Relaxed structures: TaNb3Ru4

Films of TaNb3Ru4 with (010) faces were cut to different thicknesses. Each has the bulk's composition, and bare surfaces. Indices refer to the conventional cell of the ordered crystal (Cmmm). The in-plane lattice was held at the bulk's, and all atoms relaxed.

The (010) surface of TaNb3Ru4 (Cmmm), 5.9 Å film, relaxed in PBEsol:
8
Lattice="3.0537 0 0 0 6.8082 0 0 0 18.4135" pbc="T T F"
Nb 0 3.404 6.655
Ru 1.527 1.569 7.705
Ru 1.527 5.239 7.705
Ta 0 0 9.207
Nb 0 3.404 9.207
Ru 1.527 1.569 10.709
Ru 1.527 5.239 10.709
Nb 0 3.404 11.758

The (010) surface of TaNb3Ru4 (Cmmm), 11.9 Å film, relaxed in PBEsol:
16
Lattice="3.0537 0 0 0 6.8082 0 0 0 24.3556" pbc="T T F"
Nb 0 3.404 6.678
Ru 1.527 1.612 7.734
Ru 1.527 5.196 7.734
Ta 0 0 9.116
Nb 0 3.404 9.235
Ru 1.527 1.49 10.706
Ru 1.527 5.318 10.706
Nb 0 3.404 11.94
Nb 0 0 12.416
Ru 1.527 1.914 13.649
Ru 1.527 4.894 13.649
Nb 0 0 15.12
Ta 0 3.404 15.24
Ru 1.527 1.792 16.621
Ru 1.527 5.016 16.621
Nb 0 0 17.678

The (010) surface of TaNb3Ru4 (Cmmm), 17.8 Å film, relaxed in PBEsol:
24
Lattice="3.0537 0 0 0 6.8082 0 0 0 30.2977" pbc="T T F"
Nb 0 3.404 6.674
Ru 1.527 1.607 7.724
Ru 1.527 5.202 7.724
Ta 0 0 9.118
Nb 0 3.404 9.23
Ru 1.527 1.489 10.704
Ru 1.527 5.319 10.704
Nb 0 3.404 11.926
Nb 0 0 12.423
Ru 1.527 1.877 13.648
Ru 1.527 4.931 13.648
Nb 0 0 15.149
Ta 0 3.404 15.149
Ru 1.527 1.877 16.649
Ru 1.527 4.931 16.649
Nb 0 0 17.874
Nb 0 3.404 18.372
Ru 1.527 1.489 19.594
Ru 1.527 5.319 19.594
Nb 0 3.404 21.068
Ta 0 0 21.179
Ru 1.527 1.607 22.573
Ru 1.527 5.202 22.573
Nb 0 3.404 23.624
